Relaxed structures: CuBSe2

The amount of Pd in CuBSe2 was varied, by putting it in place of one Cu atom in cells of 64, 40 and 16 atoms. In each cell the atoms and the lattice relaxed.

Pd substituting for Cu in CuBSe2 (I-42d), 6.25% Pd, spin-polarized, relaxed in r2SCAN:
{"group": "I-4", "cell": {"a": 10.623, "c": 19.25}, "sites": [["B", "2c", 0, 0.5, 0.25], ["B", "2d", 0, 0.5, 0.75], ["B", "4e", 0, 0, 0.2487], ["B", "8g", 0.0003, 0.2493, 0.6257], ["B", "8g", 0.0008, 0.2523, 0.1241], ["B", "8g", 0.2457, 0.7534, 0.4999], ["Cu", "2b", 0, 0, 0.5], ["Cu", "4f", 0, 0.5, 0.5013], ["Cu", "8g", 0.0008, 0.7512, 0.8762], ["Cu", "8g", 0.0012, 0.2494, 0.3741], ["Cu", "8g", 0.2482, 0.7508, 0.2497], ["Pd", "2a", 0, 0, 0], ["Se", "8g", 0.1007, 0.8746, 0.186], ["Se", "8g", 0.1013, 0.8746, 0.6888], ["Se", "8g", 0.1017, 0.3759, 0.1876], ["Se", "8g", 0.1024, 0.3751, 0.6876], ["Se", "8g", 0.1231, 0.1454, 0.5632], ["Se", "8g", 0.1242, 0.6499, 0.5632], ["Se", "8g", 0.1256, 0.6467, 0.0618], ["Se", "8g", 0.1303, 0.1547, 0.0622]]}

Pd substituting for Cu in CuBSe2 (I-42d), 6.25% Pd, spin-polarized, relaxed in PBEsol:
{"group": "I-4", "cell": {"a": 10.522, "c": 19.201}, "sites": [["B", "2c", 0, 0.5, 0.25], ["B", "2d", 0, 0.5, 0.75], ["B", "4e", 0, 0, 0.2488], ["B", "8g", 0.0004, 0.2495, 0.6257], ["B", "8g", 0.0008, 0.252, 0.124], ["B", "8g", 0.246, 0.7533, 0.4998], ["Cu", "2b", 0, 0, 0.5], ["Cu", "4f", 0, 0.5, 0.5013], ["Cu", "8g", 0.0004, 0.7514, 0.8762], ["Cu", "8g", 0.0013, 0.2496, 0.3741], ["Cu", "8g", 0.2483, 0.7508, 0.2498], ["Pd", "2a", 0, 0, 0], ["Se", "8g", 0.1015, 0.8745, 0.1862], ["Se", "8g", 0.102, 0.8745, 0.6887], ["Se", "8g", 0.1025, 0.3758, 0.1876], ["Se", "8g", 0.1033, 0.3753, 0.6875], ["Se", "8g", 0.1232, 0.1447, 0.5633], ["Se", "8g", 0.1243, 0.649, 0.5631], ["Se", "8g", 0.1255, 0.6461, 0.0618], ["Se", "8g", 0.1301, 0.1535, 0.0623]]}

Pd substituting for Cu in CuBSe2 (I-42d), 6.25% Pd, spin-polarized, relaxed in r2SCAN+D3(BJ):
{"group": "I-4", "cell": {"a": 10.568, "c": 19.143}, "sites": [["B", "2c", 0, 0.5, 0.25], ["B", "2d", 0, 0.5, 0.75], ["B", "4e", 0, 0, 0.2487], ["B", "8g", 0.0003, 0.2494, 0.6258], ["B", "8g", 0.0008, 0.2523, 0.124], ["B", "8g", 0.2456, 0.7535, 0.4999], ["Cu", "2b", 0, 0, 0.5], ["Cu", "4f", 0, 0.5, 0.5013], ["Cu", "8g", 0.0007, 0.7511, 0.8762], ["Cu", "8g", 0.0012, 0.2494, 0.374], ["Cu", "8g", 0.2481, 0.7509, 0.2497], ["Pd", "2a", 0, 0, 0], ["Se", "8g", 0.1009, 0.8746, 0.186], ["Se", "8g", 0.1014, 0.8746, 0.6888], ["Se", "8g", 0.1019, 0.3758, 0.1876], ["Se", "8g", 0.1026, 0.3751, 0.6876], ["Se", "8g", 0.123, 0.1452, 0.5633], ["Se", "8g", 0.1242, 0.6497, 0.5632], ["Se", "8g", 0.1257, 0.6465, 0.0618], ["Se", "8g", 0.1305, 0.1546, 0.0623]]}

Pd substituting for Cu in CuBSe2 (I-42d), 6.25% Pd, spin-polarized, relaxed in HSE06:
{"group": "I-4", "cell": {"a": 10.698, "c": 19.057}, "sites": [["B", "2c", 0, 0.5, 0.25], ["B", "2d", 0, 0.5, 0.75], ["B", "4e", 0, 0, 0.2486], ["B", "8g", 0.0004, 0.2493, 0.6258], ["B", "8g", 0.0005, 0.252, 0.124], ["B", "8g", 0.2459, 0.7534, 0.5003], ["Cu", "2b", 0, 0, 0.5], ["Cu", "4f", 0, 0.5, 0.5013], ["Cu", "8g", 0.0007, 0.7509, 0.8761], ["Cu", "8g", 0.001, 0.2494, 0.374], ["Cu", "8g", 0.2483, 0.7507, 0.2497], ["Pd", "2a", 0, 0, 0], ["Se", "8g", 0.0983, 0.8747, 0.1859], ["Se", "8g", 0.0986, 0.8748, 0.6889], ["Se", "8g", 0.099, 0.3756, 0.1875], ["Se", "8g", 0.0998, 0.3751, 0.6876], ["Se", "8g", 0.1233, 0.1482, 0.5632], ["Se", "8g", 0.1241, 0.6526, 0.5633], ["Se", "8g", 0.1257, 0.6492, 0.0619], ["Se", "8g", 0.1296, 0.1567, 0.0617]]}

Pd substituting for Cu in CuBSe2 (I-42d), 10% Pd, spin-polarized, relaxed in r2SCAN:
{"group": "I-4", "cell": {"a": 11.907, "c": 9.601}, "sites": [["B", "2b", 0, 0, 0.5], ["B", "2c", 0, 0.5, 0.25], ["B", "8g", 0.0993, 0.2019, 0.7511], ["B", "8g", 0.1002, 0.6953, 0.0008], ["Cu", "2d", 0, 0.5, 0.75], ["Cu", "8g", 0.0997, 0.1979, 0.248], ["Cu", "8g", 0.1022, 0.7021, 0.4976], ["Pd", "2a", 0, 0, 0], ["Se", "8g", 0.0316, 0.3601, 0.1258], ["Se", "8g", 0.0425, 0.8241, 0.876], ["Se", "8g", 0.06, 0.8702, 0.3729], ["Se", "8g", 0.0651, 0.3401, 0.6237], ["Se", "8g", 0.2313, 0.7581, 0.1254]]}

Pd substituting for Cu in CuBSe2 (I-42d), 10% Pd, spin-polarized, relaxed in PBEsol:
{"group": "I-4", "cell": {"a": 11.79, "c": 9.578}, "sites": [["B", "2b", 0, 0, 0.5], ["B", "2c", 0, 0.5, 0.25], ["B", "8g", 0.0994, 0.2017, 0.7512], ["B", "8g", 0.1002, 0.6953, 0.0008], ["Cu", "2d", 0, 0.5, 0.75], ["Cu", "8g", 0.0996, 0.1979, 0.2479], ["Cu", "8g", 0.1023, 0.7021, 0.4976], ["Pd", "2a", 0, 0, 0], ["Se", "8g", 0.0325, 0.3597, 0.1257], ["Se", "8g", 0.0427, 0.8251, 0.876], ["Se", "8g", 0.0597, 0.8695, 0.373], ["Se", "8g", 0.0644, 0.3404, 0.6238], ["Se", "8g", 0.2318, 0.7577, 0.1255]]}

Pd substituting for Cu in CuBSe2 (I-42d), 10% Pd, spin-polarized, relaxed in r2SCAN+D3(BJ):
{"group": "I-4", "cell": {"a": 11.846, "c": 9.545}, "sites": [["B", "2b", 0, 0, 0.5], ["B", "2c", 0, 0.5, 0.25], ["B", "8g", 0.0993, 0.2019, 0.7512], ["B", "8g", 0.1003, 0.6951, 0.0009], ["Cu", "2d", 0, 0.5, 0.75], ["Cu", "8g", 0.0996, 0.1979, 0.2479], ["Cu", "8g", 0.1023, 0.7022, 0.4975], ["Pd", "2a", 0, 0, 0], ["Se", "8g", 0.0319, 0.36, 0.1258], ["Se", "8g", 0.0426, 0.8241, 0.876], ["Se", "8g", 0.06, 0.8701, 0.3728], ["Se", "8g", 0.0649, 0.3401, 0.6237], ["Se", "8g", 0.2314, 0.7579, 0.1255]]}

Pd substituting for Cu in CuBSe2 (I-42d), 10% Pd, spin-polarized, relaxed in HSE06:
{"group": "I-4", "cell": {"a": 11.993, "c": 9.499}, "sites": [["B", "2b", 0, 0, 0.5], ["B", "2c", 0, 0.5, 0.25], ["B", "8g", 0.0995, 0.2015, 0.7513], ["B", "8g", 0.1005, 0.6956, 0.0013], ["Cu", "2d", 0, 0.5, 0.75], ["Cu", "8g", 0.0994, 0.1982, 0.2477], ["Cu", "8g", 0.102, 0.702, 0.498], ["Pd", "2a", 0, 0, 0], ["Se", "8g", 0.0294, 0.3612, 0.1255], ["Se", "8g", 0.0412, 0.823, 0.8768], ["Se", "8g", 0.061, 0.8722, 0.3729], ["Se", "8g", 0.0677, 0.3389, 0.624], ["Se", "8g", 0.2293, 0.7591, 0.1257]]}

Pd substituting for Cu in CuBSe2 (I-42d), 25% Pd, spin-polarized, relaxed in r2SCAN:
16
Lattice="2.697 2.6923 4.7368 -2.697 -2.6923 4.7368 5.3923 -5.3827 0" pbc="T T T"
Se 3.794 -4.045 1.188
Se 1.66 -1.316 1.171
B 2.696 -5.383 2.372
Cu 5.393 -2.691 2.379
B 2.697 0 2.37
Se 3.999 -6.445 3.558
Se 1.393 -4.321 3.558
Se 4.055 -1.074 3.559
Se 1.338 1.075 3.559
B 0.029 -5.388 4.737
B 5.362 -5.378 4.737
Cu 2.683 -2.668 4.74
Cu 2.71 2.669 4.74
Se 4.295 -4.029 5.925
Se 1.036 -1.376 5.908
Pd 2.697 0 7.08

Pd substituting for Cu in CuBSe2 (I-42d), 25% Pd, spin-polarized, relaxed in PBEsol (doubtful):
16
Lattice="2.6605 2.6658 4.7276 -2.6605 -2.6658 4.7276 5.3282 -5.3389 0" pbc="T T T"
Se 3.763 -4.014 1.18
Se 1.623 -1.311 1.172
Pd 0.002 -2.668 2.382
Cu 5.326 -2.671 2.373
Se 4.006 -1.077 3.547
Se 1.319 1.073 3.547
Se 3.945 -6.397 3.552
Se 1.387 -4.277 3.552
B 0.03 -5.339 4.726
B 5.302 -5.336 4.726
Cu 2.649 -2.64 4.724
Cu 2.675 2.636 4.724
Se 4.229 -3.994 5.907
Se 1.041 -1.359 5.9
B 0.002 -2.668 7.089
B 5.326 -2.671 7.086

Pd substituting for Cu in CuBSe2 (I-42d), 25% Pd, spin-polarized, relaxed in r2SCAN+D3(BJ):
16
Lattice="2.685 2.6793 4.7061 -2.685 -2.6793 4.7061 5.3678 -5.3565 0" pbc="T T T"
Se 3.779 -4.026 1.18
Se 1.652 -1.308 1.163
B 2.683 -5.357 2.355
Cu 5.368 -2.678 2.363
B 2.684 0.001 2.356
Se 3.979 -6.416 3.536
Se 1.388 -4.298 3.536
Se 4.037 -1.071 3.536
Se 1.332 1.072 3.536
B 0.03 -5.362 4.706
B 5.337 -5.352 4.706
Cu 2.672 -2.653 4.71
Cu 2.697 2.654 4.71
Se 4.272 -4.009 5.886
Se 1.032 -1.37 5.869
Pd 2.684 0.001 7.032

Pd substituting for Cu in CuBSe2 (I-42d), 25% Pd, spin-polarized, relaxed in HSE06:
16
Lattice="2.7225 2.7123 4.6849 -2.7225 -2.7123 4.6849 5.4314 -5.4111 0" pbc="T T T"
Cu 0.019 -0.025 0.014
Se 3.795 -4.064 1.171
Se 1.71 -1.321 1.171
Cu 5.435 -2.702 2.354
B 2.719 0.003 2.375
Se 4.035 -6.462 3.501
Se 1.39 -4.366 3.501
Se 4.089 -1.047 3.535
Se 1.349 1.054 3.535
B 0.028 -5.42 4.686
B 5.396 -5.409 4.686
Cu 2.697 -2.681 4.699
Se 4.352 -4.053 5.855
Se 1.006 -1.384 5.856
Pd 2.719 0.003 6.942
B 5.435 -2.702 7.022
